Relaxed structures: Ba2F5

In Ba2F5, every F atom was replaced by Cl or Br. Each began in the structure of Ba2F5, and the atoms and the lattice relaxed within its symmetry.

Ba2F5 (Ibam), relaxed in SOGGA (VASP):
{"group": "Ibam", "cell": {"a": 6.869, "b": 13.572, "c": 4.877}, "sites": [["Ba", "8j", 0.2342, 0.3814, 0.5], ["F", "4a", 0, 0, 0.25], ["F", "8g", 0, 0.2379, 0.25], ["F", "8j", 0.1431, 0.4253, 0]]}

Ba2F5 (Ibam), relaxed in HSE12 (our DFT code):
{"group": "Ibam", "cell": {"a": 7.05, "b": 13.927, "c": 4.841}, "sites": [["Ba", "8j", 0.231, 0.383, 0.5], ["F", "4a", 0, 0, 0.25], ["F", "8g", 0, 0.2362, 0.25], ["F", "8j", 0.1406, 0.4257, 0]]}

Ba2Cl5 (Ibam), unstable to distortion according to a learned potential, relaxed in PBEsol (our DFT code):
{"group": "Ibam", "cell": {"a": 8.136, "b": 15.942, "c": 5.802}, "sites": [["Ba", "8j", 0.2288, 0.3834, 0.5], ["Cl", "4a", 0, 0, 0.25], ["Cl", "8g", 0, 0.2335, 0.25], ["Cl", "8j", 0.1447, 0.4226, 0]]}

Ba2Cl5 (Ibam), unstable to distortion according to a learned potential, relaxed in SOGGA (VASP):
{"group": "Ibam", "cell": {"a": 8.102, "b": 15.859, "c": 5.777}, "sites": [["Ba", "8j", 0.2288, 0.3833, 0.5], ["Cl", "4a", 0, 0, 0.25], ["Cl", "8g", 0, 0.2338, 0.25], ["Cl", "8j", 0.1449, 0.4227, 0]]}

Ba2Cl5 (Ibam), unstable to distortion according to a learned potential, relaxed in HSE06 (our DFT code):
{"group": "Ibam", "cell": {"a": 8.3, "b": 16.371, "c": 5.869}, "sites": [["Ba", "8j", 0.2294, 0.3845, 0], ["Cl", "4a", 0, 0, 0.25], ["Cl", "8g", 0, 0.232, 0.25], ["Cl", "8j", 0.1429, 0.4224, 0.5]]}

Ba2Br5 (Ibam), relaxed in PBEsol (our DFT code):
{"group": "Ibam", "cell": {"a": 8.522, "b": 16.681, "c": 6.164}, "sites": [["Ba", "8j", 0.228, 0.384, 0], ["Br", "4a", 0, 0, 0.25], ["Br", "8g", 0, 0.2321, 0.25], ["Br", "8j", 0.146, 0.4212, 0.5]]}

Ba2Br5 (Ibam), relaxed in SOGGA (VASP):
{"group": "Ibam", "cell": {"a": 8.483, "b": 16.573, "c": 6.136}, "sites": [["Ba", "8j", 0.2278, 0.3837, 0.5], ["Br", "4a", 0, 0, 0.25], ["Br", "8g", 0, 0.2325, 0.25], ["Br", "8j", 0.1463, 0.4214, 0]]}

Ba2Br5 (Ibam), relaxed in r2SCAN+SOC (our DFT code):
{"group": "Ibam", "cell": {"a": 8.657, "b": 17.026, "c": 6.3}, "sites": [["Ba", "8j", 0.2282, 0.3845, 0.5], ["Br", "4a", 0, 0, 0.25], ["Br", "8g", 0, 0.2312, 0.25], ["Br", "8j", 0.1458, 0.4206, 0]]}

Ba2Br5 (Ibam), relaxed in HSE06 (our DFT code):
{"group": "Ibam", "cell": {"a": 8.696, "b": 17.199, "c": 6.238}, "sites": [["Ba", "8j", 0.2299, 0.386, 0], ["Br", "4a", 0, 0, 0.25], ["Br", "8g", 0, 0.2304, 0.25], ["Br", "8j", 0.1434, 0.421, 0.5]]}

Ba2Br5 (Ibam), relaxed in HSE12 (our DFT code):
{"group": "Ibam", "cell": {"a": 8.69, "b": 17.128, "c": 6.226}, "sites": [["Ba", "8j", 0.2295, 0.3855, 0.5], ["Br", "4a", 0, 0, 0.25], ["Br", "8g", 0, 0.2305, 0.25], ["Br", "8j", 0.1436, 0.4211, 0]]}

Ba2Br5 (Ibam), relaxed in optB88-vdW (CP2K):
{"group": "Ibam", "cell": {"a": 8.696, "b": 16.995, "c": 6.36}, "sites": [["Ba", "8j", 0.2273, 0.3834, 0.5], ["Br", "4a", 0, 0, 0.25], ["Br", "8g", 0, 0.2316, 0.25], ["Br", "8j", 0.1472, 0.4205, 0]]}
